Ge4SnSeTe4 (P4mm)

This crystal was derived from Pb4SnSeTe4 (P4mm; itself made from PbTe by substitution) by replacing Pb by Ge.

Structure relaxed by rev-vdW-DF2 in the program VASP. Also run on that structure: LAK (VASP).

Computing times, on virtual CPUs of a shared server
Method | k-points | One run
rev-vdW-DF2 (VASP) | 9×9×2 | 1.8 min on 8 CPUs
LAK (VASP) | 9×9×2 | 29 min on 8 CPUs
One run is the wall time to compute the 10-atom cell from scratch, at fixed geometry with those k-points, plus any analysis of its bands, orbitals and charges, which differs between methods.

An atom moved by 1.5 Å as the cell relaxed, so its bonds may not be those that it was built with. A machine-learned potential finds that this structure, once disturbed, distorts and gains at least 178 meV per atom. The density of states is a broadened average over interpolated bands, and can be 20% or more from the value at the Fermi level itself. In a related crystal, the density of states at E_F still moved on a denser k-mesh.

Property | rev-vdW-DF2 | LAK
Formation energy (eV/atom) | 0.075 | n/a
Volume per atom (Å³) | 28.57 | n/a
Density of states at E_F (states/eV per atom) | 0.45 | 0.36

It has no band gap in rev-vdW-DF2, and the states at the Fermi level are mainly Te p and Ge p.

In rev-vdW-DF2 it is unstable against its elements.

{"space_group": "P4mm (No. 99)", "abc_angstrom": [3.733, 3.733, 20.509], "angles": [90, 90, 90], "sites": [["Se", "1b", 0.5, 0.5, 0.5332], ["Sn", "1a", 0, 0, 0.7969], ["Te", "1b", 0.5, 0.5, 0.1279], ["Te", "1b", 0.5, 0.5, 0.3252], ["Te", "1b", 0.5, 0.5, 0.7188], ["Te", "1b", 0.5, 0.5, 0.9333], ["Ge", "1a", 0, 0, 0.9968], ["Ge", "1a", 0, 0, 0.1888], ["Ge", "1a", 0, 0, 0.376], ["Ge", "1a", 0, 0, 0.503]]}